Relaxed structures: Cd3CoS4

One point defect at a time was put into Cd3CoS4: S vacancy (next to 2 Cd and 2 Co); Co vacancy. The perfect cell has 32 atoms. Its lattice was held, and the atoms relaxed.

A neutral S vacancy (next to 2 Cd and 2 Co) in Cd3CoS4 (Amm2), 32-atom cell, spin-polarized, relaxed in PBE (VASP):
{"group": "Imm2", "cell": {"a": 8.167, "b": 16.258, "c": 11.563}, "sites": [["Cd", "4c", 0.2085, 0.5, 0.7791], ["Cd", "4c", 0.2431, 0.5, 0.2472], ["Cd", "4d", 0, 0.1241, 0.498], ["Cd", "4d", 0, 0.371, 0.4941], ["Cd", "8e", 0.244, 0.2521, 0.2469], ["Co", "4d", 0, 0.1524, 0.9808], ["Co", "4d", 0, 0.375, 0.0051], ["S", "2a", 0, 0, 0.6258], ["S", "2b", 0, 0.5, 0.1047], ["S", "2b", 0, 0.5, 0.6206], ["S", "4d", 0, 0.2495, 0.6256], ["S", "4d", 0, 0.2549, 0.1077], ["S", "8e", 0.2315, 0.3697, 0.8871], ["S", "8e", 0.2335, 0.1249, 0.8822]]}

A neutral Co vacancy in Cd3CoS4 (Amm2), 32-atom cell, spin-polarized, relaxed in PBE (VASP):
{"group": "Imm2", "cell": {"a": 8.167, "b": 16.258, "c": 11.563}, "sites": [["Cd", "2a", 0, 0, 0.4959], ["Cd", "2b", 0, 0.5, 0.4817], ["Cd", "4d", 0, 0.2526, 0.4954], ["Cd", "8e", 0.2487, 0.3705, 0.7497], ["Cd", "8e", 0.2493, 0.1196, 0.7519], ["Co", "2b", 0, 0.5, 0.9929], ["Co", "4d", 0, 0.2603, 0.006], ["S", "4c", 0.2291, 0, 0.8837], ["S", "4c", 0.2309, 0.5, 0.8799], ["S", "4d", 0, 0.1265, 0.6211], ["S", "4d", 0, 0.1551, 0.1248], ["S", "4d", 0, 0.3779, 0.6225], ["S", "4d", 0, 0.382, 0.1015], ["S", "8e", 0.224, 0.2478, 0.8884]]}
